Relaxed structures: Pb4SnS5

Shear strain was applied to Pb4SnS5 between [11-20] and [1-100]. The strain is the decrease of the right angle between them, in hundredths of a radian. Indices refer to the conventional cell of the ordered crystal (R-3m). On the cubic axes of the simpler crystal in which Sn and Pb aren't told apart, [11-20] is of the type <110> and [1-100] is of the type <211>. Only the atoms relaxed in the strained cells.

Pb4SnS5 (R-3m), relaxed in SOGGA (VASP):
{"group": "R-3m", "cell": {"a": 4.129, "c": 50.578}, "sites": [["Pb", "6c", 0, 0, 0.2004], ["Pb", "6c", 0, 0, 0.3988], ["S", "3b", 0, 0, 0.5], ["S", "6c", 0, 0, 0.0992], ["S", "6c", 0, 0, 0.3018], ["Sn", "3a", 0, 0, 0]]}

Pb4SnS5 (R-3m), +2.25% shear strain between [11-20] and [1-100], relaxed in r2SCAN (VASP):
{"group": "P-1", "cell": {"a": 4.161, "b": 4.203, "c": 17.326, "alpha": 83.13, "beta": 83.15, "gamma": 60.97}, "sites": [["Pb", "2i", 0.2004, 0.2003, 0.3989], ["Pb", "2i", 0.3989, 0.3992, 0.8032], ["S", "1h", 0.5, 0.5, 0.5], ["S", "2i", 0.0992, 0.0995, 0.7023], ["S", "2i", 0.3017, 0.3011, 0.095], ["Sn", "1a", 0, 0, 0]]}

Pb4SnS5 (R-3m), +2.25% shear strain between [11-20] and [1-100], relaxed in PBEsol (VASP):
{"group": "P-1", "cell": {"a": 4.11, "b": 4.151, "c": 17.113, "alpha": 83.13, "beta": 83.15, "gamma": 60.97}, "sites": [["Pb", "2i", 0.2004, 0.2004, 0.3989], ["Pb", "2i", 0.399, 0.3991, 0.8033], ["S", "1h", 0.5, 0.5, 0.5], ["S", "2i", 0.0992, 0.0994, 0.7023], ["S", "2i", 0.3017, 0.3012, 0.0949], ["Sn", "1a", 0, 0, 0]]}

Pb4SnS5 (R-3m), +2.25% shear strain between [11-20] and [1-100], relaxed in SOGGA (VASP):
{"group": "P-1", "cell": {"a": 4.089, "b": 4.129, "c": 17.023, "alpha": 83.12, "beta": 83.15, "gamma": 60.97}, "sites": [["Pb", "2i", 0.2004, 0.2003, 0.3989], ["Pb", "2i", 0.3989, 0.399, 0.8035], ["S", "1h", 0.5, 0.5, 0.5], ["S", "2i", 0.0992, 0.0994, 0.7024], ["S", "2i", 0.3018, 0.3014, 0.0946], ["Sn", "1a", 0, 0, 0]]}

Pb4SnS5 (R-3m), +4.5% shear strain between [11-20] and [1-100], relaxed in r2SCAN (VASP):
{"group": "P-1", "cell": {"a": 4.121, "b": 4.203, "c": 17.323, "alpha": 83.21, "beta": 83.26, "gamma": 61.95}, "sites": [["Pb", "2i", 0.2003, 0.2001, 0.3989], ["Pb", "2i", 0.399, 0.3995, 0.8032], ["S", "1h", 0.5, 0.5, 0.5], ["S", "2i", 0.0992, 0.0998, 0.7023], ["S", "2i", 0.3018, 0.3004, 0.0951], ["Sn", "1a", 0, 0, 0]]}

Pb4SnS5 (R-3m), +4.5% shear strain between [11-20] and [1-100], relaxed in PBEsol (VASP):
{"group": "P-1", "cell": {"a": 4.07, "b": 4.151, "c": 17.11, "alpha": 83.21, "beta": 83.26, "gamma": 61.95}, "sites": [["Pb", "2i", 0.2004, 0.2004, 0.3989], ["Pb", "2i", 0.3989, 0.3991, 0.8033], ["S", "1h", 0.5, 0.5, 0.5], ["S", "2i", 0.0992, 0.0997, 0.7023], ["S", "2i", 0.3018, 0.3007, 0.0949], ["Sn", "1a", 0, 0, 0]]}

Pb4SnS5 (R-3m), +4.5% shear strain between [11-20] and [1-100], relaxed in SOGGA (VASP):
{"group": "P-1", "cell": {"a": 4.049, "b": 4.13, "c": 17.02, "alpha": 83.21, "beta": 83.26, "gamma": 61.95}, "sites": [["Pb", "2i", 0.2004, 0.2, 0.3989], ["Pb", "2i", 0.3989, 0.3994, 0.8035], ["S", "1h", 0.5, 0.5, 0.5], ["S", "2i", 0.0992, 0.0998, 0.7024], ["S", "2i", 0.3019, 0.3009, 0.0946], ["Sn", "1a", 0, 0, 0]]}

Pb4SnS5 (R-3m), +6.75% shear strain between [11-20] and [1-100], relaxed in r2SCAN (VASP):
{"group": "P-1", "cell": {"a": 4.08, "b": 4.205, "c": 17.32, "alpha": 83.3, "beta": 83.38, "gamma": 62.93}, "sites": [["Pb", "2i", 0.2003, 0.2001, 0.3989], ["Pb", "2i", 0.3991, 0.3998, 0.8032], ["S", "1h", 0.5, 0.5, 0.5], ["S", "2i", 0.0991, 0.1002, 0.7023], ["S", "2i", 0.3019, 0.2997, 0.0951], ["Sn", "1a", 0, 0, 0]]}

Pb4SnS5 (R-3m), +6.75% shear strain between [11-20] and [1-100], relaxed in PBEsol (VASP):
{"group": "P-1", "cell": {"a": 4.03, "b": 4.153, "c": 17.107, "alpha": 83.3, "beta": 83.38, "gamma": 62.93}, "sites": [["Pb", "2i", 0.2003, 0.2004, 0.3989], ["Pb", "2i", 0.399, 0.3989, 0.8033], ["S", "1h", 0.5, 0.5, 0.5], ["S", "2i", 0.0991, 0.1, 0.7023], ["S", "2i", 0.302, 0.3001, 0.0949], ["Sn", "1a", 0, 0, 0]]}

Pb4SnS5 (R-3m), +6.75% shear strain between [11-20] and [1-100], relaxed in SOGGA (VASP):
{"group": "P-1", "cell": {"a": 4.009, "b": 4.131, "c": 17.017, "alpha": 83.3, "beta": 83.38, "gamma": 62.93}, "sites": [["Pb", "2i", 0.2003, 0.2001, 0.3989], ["Pb", "2i", 0.3989, 0.3992, 0.8035], ["S", "1h", 0.5, 0.5, 0.5], ["S", "2i", 0.0991, 0.0999, 0.7025], ["S", "2i", 0.302, 0.3006, 0.0946], ["Sn", "1a", 0, 0, 0]]}
